Crystal record: Y2Sc2GaN5 (Immm)

Y2Sc2GaN5 was derived from Y2Sc2InN5 (Immm; itself made from ScN by substitution) by replacing In by Ga.

Our DFT code relaxed the cell in HSE06, with our DFT code's soft PAW datasets, plane waves to 420 eV, Gaussian smearing of 0.02 eV. A copy was also relaxed with r2SCAN (our DFT code) and the machine-learned potential PET-OMAD-S.

Computing times, on virtual CPUs of a shared AMD EPYC server
Method | k-points | One run
HSE06 (our DFT code) | 8×8×8 | 62 s on 8 CPUs
r2SCAN (our DFT code) | 8×8×8 | 64 s on 1 CPU
MVS (VASP) | 8×8×8 | not given
r2SCAN+rVV10 (our DFT code) | 8×8×8 | 54 s on 1 CPU
RS-DDH (our DFT code) | 5×5×5 | 61 s on 2 CPUs
PET-OMAD-S | n/a | under 1 s on 1 CPU
One run is the wall time to compute the 10-atom cell from scratch, at fixed geometry with those k-points, plus any analysis of its bands, orbitals and charges, which differs between methods. One run of RS-DDH (our DFT code) leaves out the run for its permittivity.

A machine-learned potential finds that this structure, once disturbed, distorts and gains at least 18 meV per atom.

Band gap (eV): HSE06 gives 1.53, r2SCAN gives 0.92
Formation energy (eV/atom): HSE06 gives −1.449, r2SCAN gives −1.562, PET-OMAD-S gives −1.505
Volume per atom (Å³): HSE06 gives 12.37, r2SCAN gives 12.48, PET-OMAD-S gives 12.24
Harmonic-mean electron mass (m_e): r2SCAN gives 0.341

In HSE06 the gap is indirect. Local-orbital LDA in the program CP2K disagrees on the band gap, giving 0.37 eV. PBEsol in our DFT code disagrees on the band gap, giving 0.41 eV.

At 0 K, PBEsol in our DFT code finds it unstable against strain.

The crystal is orthorhombic (Immm). Its primitive cell in JSON:
{"lattice_angstrom": [[-3.261, 0.0, 0.0], [0.0, 4.6617, 0.0], [1.6305, -2.3309, -8.1378]], "species": ["N", "N", "N", "N", "N", "Sc", "Sc", "Y", "Y", "Ga"], "fractional": [[0.7924, 0.2924, 0.5848], [0.2076, 0.7076, 0.4152], [0.5966, 0.0966, 0.1933], [0.0, 0.5, 0.0], [0.4034, 0.9034, 0.8067], [0.7993, 0.7993, 0.5985], [0.2007, 0.2007, 0.4015], [0.5995, 0.5995, 0.199], [0.4005, 0.4005, 0.801], [0.0, 0.0, 0.0]]}